Relaxed structures: HfO2

One point defect at a time was put into HfO2: O vacancy; Hf vacancy; O interstitial. The perfect cell has 30 atoms. Its lattice was held, and the atoms relaxed.

A neutral O vacancy in HfO2 (I41/amd), 30-atom cell, relaxed in r2SCAN (VASP):
29
Lattice="1.9895 -5.9686 5.2373 -1.9895 5.9686 5.2373 -5.9686 -1.9895 5.2373" pbc="T T T"
O 0 0 2.121
Hf 0.01 -1.987 2.632
O -1.982 -1.96 3.115
O -3.978 -2.01 4.735
O 0.017 -1.984 4.737
Hf -1.986 -1.989 5.23
Hf -2.013 1.994 5.246
O -1.99 -3.979 5.705
O -2.018 0.01 5.731
O -2.01 3.976 5.738
O -1.997 -5.967 7.344
O -1.982 -1.991 7.344
O -5.934 1.986 7.364
O -2.024 1.993 7.364
Hf -1.99 -3.979 7.853
Hf -5.978 -0.003 7.869
Hf -1.996 -0.004 7.854
O 0 0 8.347
O -3.949 -3.983 8.38
O -0.03 -3.975 8.38
O -3.987 -0.03 8.353
O -5.985 -0.005 9.974
O -1.99 0.02 9.973
Hf -3.956 -3.983 10.483
Hf -3.982 0 10.468
Hf 0 0 10.47
O -3.958 -5.965 10.975
O -3.951 -2 10.969
Hf -3.972 -1.986 13.091

A neutral Hf vacancy in HfO2 (I41/amd), 30-atom cell, spin-polarized, relaxed in r2SCAN (VASP):
{"group": "I-4", "cell": {"a": 8.897, "c": 10.475}, "sites": [["Hf", "2d", 0, 0.5, 0.75], ["Hf", "8g", 0.0918, 0.2987, 0.5062], ["Hf", "8g", 0.0918, 0.8068, 0.2542], ["O", "4e", 0, 0, 0.2285], ["O", "4f", 0, 0.5, 0.5517], ["O", "8g", 0.0965, 0.7828, 0.0593], ["O", "8g", 0.1025, 0.7987, 0.456], ["O", "8g", 0.1036, 0.307, 0.3061], ["O", "8g", 0.1041, 0.3004, 0.705]]}

A neutral O interstitial in HfO2 (I41/amd), 30-atom cell, relaxed in r2SCAN (VASP):
31
Lattice="1.9895 -5.9686 5.2373 -1.9895 5.9686 5.2373 -5.9686 -1.9895 5.2373" pbc="T T T"
O -0.038 -0.011 2.153
Hf 0 -2.006 2.646
O -1.974 -2.035 3.196
O -1.994 1.96 3.172
O 0.005 -2.761 4.795
O -3.969 -2.046 4.804
O -0.005 -1.252 4.795
Hf -5.964 -1.986 5.293
Hf -2.024 -2.012 5.308
Hf -1.994 1.952 5.293
O -2.149 -4.012 5.833
O -2.165 -0.014 5.816
O -1.99 3.962 5.8
O -1.923 -1.999 7.415
O -6.035 1.965 7.415
O -1.951 1.967 7.391
O -1.99 -5.986 7.452
Hf -2.004 -3.992 7.922
Hf -5.962 -0.033 7.92
Hf -1.996 -0.001 7.92
O -3.994 -3.968 8.434
O -3.979 -0.017 8.443
O -2 -3.957 10.041
O -5.972 -0.12 10.05
O -1.986 0.086 10.05
Hf -3.944 -3.99 10.546
Hf -3.979 -0.017 10.56
O -3.803 -5.989 11.054
O -3.82 -1.99 11.07
Hf -3.965 -2.01 13.159
O -5.964 -1.994 13.647

A neutral O interstitial in HfO2 (I41/amd), 30-atom cell, relaxed in PBEsol (VASP):
31
Lattice="1.9864 -5.9592 5.2308 -1.9864 5.9592 5.2308 -5.9592 -1.9864 5.2308" pbc="T T T"
O -0.043 -0.01 2.152
Hf 0 -2.003 2.643
O -1.972 -2.035 3.192
O -1.992 1.958 3.171
O 0.006 -2.754 4.782
O -3.962 -2.042 4.799
O -0.006 -1.253 4.783
Hf -5.955 -1.983 5.287
Hf -2.018 -2.01 5.301
Hf -1.99 1.949 5.287
O -2.144 -4.005 5.826
O -2.16 -0.014 5.81
O -1.986 3.956 5.794
O -1.986 -5.976 7.442
O -1.913 -1.996 7.405
O -6.033 1.963 7.405
O -1.943 1.962 7.382
Hf -2.001 -3.986 7.913
Hf -5.954 -0.031 7.91
Hf -1.992 -0.002 7.91
O -3.988 -3.958 8.423
O -3.973 -0.017 8.432
O -1.997 -3.952 10.03
O -5.962 -0.118 10.036
O -1.984 0.084 10.036
Hf -3.941 -3.984 10.532
Hf -3.973 -0.017 10.547
O -3.799 -5.979 11.04
O -3.816 -1.988 11.057
Hf -3.959 -2.007 13.144
O -5.954 -1.991 13.633
